Relaxed structures: Pd5Se2

Films of Pd5Se2 with (001) faces were cut to different thicknesses. Each has the bulk's composition, and bare surfaces. The in-plane lattice was held at the bulk's, and all atoms relaxed.

Pd5Se2 (C2/c), relaxed in PBEsol:
{"group": "C2/c", "cell": {"a": 13.611, "b": 5.973, "c": 5.463, "beta": 92.83}, "sites": [["Pd", "4e", 0, 0.1594, 0.25], ["Pd", "8f", 0.1011, 0.4537, 0.9516], ["Pd", "8f", 0.2197, 0.1669, 0.2529], ["Se", "8f", 0.1152, 0.1665, 0.6357]]}

The (001) surface of Pd5Se2 (C2/c), 8.2 Å film, relaxed in r2SCAN:
21
Lattice="7.5017 -0.028 0 -2.4381 5.5629 0 0 0 20.6545" pbc="T T F"
Se -0.521 5.214 6.752
Pd 5.411 2.908 6.875
Pd 7.153 0.653 7.648
Pd 1.895 5.462 7.597
Pd 2.421 1.882 7.779
Se 3.716 3.965 8.167
Pd 0.025 3.56 8.481
Pd 5.1 1.904 9.359
Se 0.794 1.542 9.653
Pd 2.844 0.152 10.294
Pd 5.125 4.567 10.327
Pd 2.414 3.28 10.36
Se 5.22 0.166 11.001
Pd -0.402 2.808 11.296
Pd 4.258 2.099 12.173
Se -0.979 5.223 12.487
Pd 1.43 4.763 12.875
Pd 6.628 0.423 13.006
Pd 1.591 2.014 13.058
Pd -1.351 3.26 13.78
Se 3.412 3.621 13.903

The (001) surface of Pd5Se2 (C2/c), 8.2 Å film, relaxed in PBEsol:
21
Lattice="7.4322 -0.0031 0 -2.3974 5.4701 0 0 0 20.6545" pbc="T T F"
Se -0.601 5.057 6.79
Pd 5.346 2.915 6.888
Pd 1.779 5.374 7.639
Pd 7.001 0.625 7.682
Pd 2.253 1.83 7.786
Se 3.578 3.865 8.161
Pd -0.03 3.481 8.57
Pd 5.007 1.9 9.332
Se 0.745 1.428 9.707
Pd 2.866 0.151 10.302
Pd 5.107 4.481 10.327
Pd 2.377 3.197 10.353
Se 5.273 0.151 10.947
Pd -0.36 2.808 11.323
Pd 4.289 2.113 12.085
Se -0.837 5.19 12.493
Pd 1.557 4.786 12.869
Pd 6.658 0.474 12.972
Pd 1.671 2.066 13.016
Pd -1.336 3.247 13.767
Se 3.516 3.601 13.865

The (001) surface of Pd5Se2 (C2/c), 10.9 Å film, relaxed in r2SCAN:
28
Lattice="7.5017 -0.028 0 -2.4381 5.5629 0 0 0 23.3831" pbc="T T F"
Se -0.101 5.414 6.395
Pd 5.488 2.489 7.117
Pd 2.12 5.538 7.55
Pd 0.139 0.265 7.58
Pd 2.468 1.838 7.79
Se 3.779 3.849 8.012
Pd 0.13 3.733 8.153
Se 0.602 1.798 9.512
Pd 5.662 1.42 9.558
Pd 5.174 4.26 10.017
Pd 3.141 0.175 10.156
Pd 2.485 3.276 10.277
Se 2.891 5.459 11.423
Pd -0.158 3.024 11.468
Pd 4.49 2.19 11.915
Se -0.997 5.319 11.96
Pd 1.847 1.938 13.106
Pd 1.191 5.04 13.227
Pd 6.66 0.927 13.366
Pd -1.33 3.794 13.825
Se 3.73 3.416 13.871
Pd 4.202 1.482 15.23
Se 0.553 1.366 15.371
Pd 1.864 3.377 15.593
Pd 4.193 4.949 15.804
Pd -0.226 5.239 15.833
Pd -1.156 2.726 16.266
Se 1.995 5.363 16.988

The (001) surface of Pd5Se2 (C2/c), 10.9 Å film, relaxed in PBEsol:
28
Lattice="7.4322 -0.0031 0 -2.3974 5.4701 0 0 0 23.3831" pbc="T T F"
Se -0.362 5.074 6.638
Pd 5.413 2.737 7.14
Pd 4.345 0.076 7.593
Pd 7.238 0.311 7.557
Pd 2.231 1.75 7.813
Se 3.5 3.778 8.058
Pd 0.141 3.626 8.515
Pd 5.518 1.549 9.521
Se 0.569 1.512 9.648
Pd 5.032 4.265 10.037
Pd 3.076 0.266 10.254
Pd 2.45 3.109 10.359
Se 2.917 5.371 11.319
Pd -0.21 2.979 11.41
Pd 4.519 2.17 11.973
Se -1.006 5.248 12.064
Pd 1.859 2.04 13.024
Pd 1.233 4.883 13.129
Pd 6.709 0.881 13.346
Se 3.74 3.637 13.735
Pd -1.209 3.6 13.862
Pd 4.168 1.523 14.868
Se 0.809 1.371 15.325
Pd 2.078 3.399 15.57
Pd 4.503 4.835 15.826
Pd -0.036 5.073 15.79
Pd 6.328 2.408 16.243
Se 4.671 0.075 16.745

The (001) surface of Pd5Se2 (C2/c), 13.6 Å film, relaxed in r2SCAN:
35
Lattice="7.5017 -0.028 0 -2.4381 5.5629 0 0 0 26.1117" pbc="T T F"
Se -0.049 5.433 6.481
Pd 5.517 2.695 6.952
Pd 0.152 0.466 7.527
Pd 4.622 0.122 7.594
Pd 2.553 1.973 7.723
Se 3.871 4.002 8.036
Pd 0.238 3.733 8.215
Pd 5.743 1.798 9.448
Se 0.77 1.743 9.578
Pd 5.227 4.528 10.102
Pd 2.889 0.311 10.231
Pd 2.512 3.434 10.212
Se 5.188 0.175 11.124
Pd -0.074 3.036 11.459
Pd 4.551 2.466 11.933
Se -1.034 5.164 12.281
Pd 2.014 1.98 12.99
Pd 6.649 0.758 13.056
Pd 1.389 5.022 13.121
Se 3.552 3.858 13.831
Pd -0.687 3.486 14.179
Pd 4.466 1.71 14.652
Se 0.566 1.465 14.987
Pd 2.421 0.079 15.9
Pd 2.023 3.248 15.881
Pd 4.84 4.358 16.01
Se 4.845 0.213 16.534
Pd 6.498 2.129 16.663
Pd 3.742 1.953 17.897
Se -1.356 5.027 18.075
Pd 1.029 4.621 18.389
Pd 0.988 1.845 18.518
Pd 3.765 5.365 18.584
Pd 5.991 2.903 19.159
Se 2.687 3.316 19.631

The (001) surface of Pd5Se2 (C2/c), 13.6 Å film, relaxed in PBEsol:
35
Lattice="7.4322 -0.0031 0 -2.3974 5.4701 0 0 0 26.1117" pbc="T T F"
Se -0.44 5.06 6.702
Pd 5.427 2.922 7.074
Pd 4.27 0.126 7.635
Pd 7.148 0.441 7.56
Pd 2.183 1.824 7.76
Se 3.477 3.853 8.061
Pd 0.134 3.645 8.599
Pd 5.432 1.748 9.454
Se 0.627 1.452 9.668
Pd 5.059 4.404 10.123
Pd 2.877 0.32 10.339
Pd 2.466 3.157 10.334
Se 5.213 0.028 11.099
Pd -0.19 2.954 11.371
Pd 4.526 2.335 12.017
Se -0.997 5.069 12.311
Pd 1.911 2.04 12.975
Pd 6.61 0.721 13.056
Pd 1.392 5.073 13.136
Se 3.534 3.794 13.801
Pd -0.596 3.35 14.095
Pd 4.542 1.767 14.741
Se 0.635 1.282 15.013
Pd 2.003 3.197 15.773
Pd 0.195 5.422 15.777
Pd 4.953 4.358 15.989
Se 5.093 0.149 16.444
Pd -0.779 2.286 16.658
Pd 3.814 1.998 17.512
Se -1.002 5.15 18.05
Pd 1.367 4.727 18.352
Pd 1.202 2.042 18.476
Pd 6.452 0.136 18.552
Pd 5.794 3.083 19.037
Se 3.163 3.379 19.41
